Orthorhombic Ag2MgGeS2Se2 from first principles

This crystal was modelled from Ag2HgGeS2Se2 (Fmm2) by replacing Hg by Mg.

Method
The geometry is from HSE06 (our DFT code, 420 eV cutoff) under symmetry constraints. Single-point runs followed with the hybrid HISS+SOC (our DFT code). Values from r2SCAN (our DFT code) follow a separate relaxation.

Computing times, on virtual CPUs of a shared AMD EPYC server
Method | k-points | One run
HSE06 (our DFT code) | 5×5×5 | 1.7 min on 4 CPUs
HSE06 (VASP) | 3×3×3 | not given
r2SCAN (our DFT code) | 5×5×5 | 1.7 min on 1 CPU
MGGAC (VASP) | 5×5×5 | not given
HISS+SOC (our DFT code) | 3×3×3 | 3.1 min on 4 CPUs
One run is the wall time to compute the 8-atom cell from scratch, at fixed geometry with those k-points, plus any analysis of its bands, orbitals and charges, which differs between methods. Semilocal runs correct the energies, forces and stresses of HSE06 (VASP) for a coarse k-mesh, and a single run's time leaves them out.

The formation energy's elemental references include the S8 molecule. HISS is a doubly range-separated hybrid on PBE, with exact exchange only at middle range.

Structure
The crystal is orthorhombic (Fmm2). Its primitive cell in JSON:
{"lattice_angstrom": [[0.0, 4.0755, 6.0021], [3.9696, 0.0, 6.0021], [3.9696, 4.0755, 0.0]], "species": ["S", "S", "Ge", "Se", "Se", "Ag", "Ag", "Mg"], "fractional": [[0.6017, 0.1454, 0.3983], [0.1454, 0.6017, 0.8546], [0.2628, 0.2628, 0.7372], [0.3827, 0.9127, 0.0873], [0.9127, 0.3827, 0.6173], [0.4998, 0.4998, 0.0002], [0.9998, 0.9998, 0.5002], [0.7686, 0.7686, 0.2314]]}

Properties
Property | HSE06 | r2SCAN | HISS+SOC
Band gap (eV) | 1.43 | 0.83 | 1.84
Formation energy (eV/atom) | −0.590 | −0.586 | n/a
Volume per atom (Å³) | 24.28 | 24.07 | n/a
Harmonic-mean electron mass (m_e) | n/a | 0.168 | n/a

In HSE06 the gap is direct; the valence edge is mainly Se p and Ag d. Local-orbital LDA in the program CP2K disagrees on the band gap, giving 0.16 eV. LDA in the program Quantum ESPRESSO disagrees on the band gap, giving 0.24 eV.

Stability
At 0 K, PBEsol in our DFT code finds no imaginary vibration at the zone centre.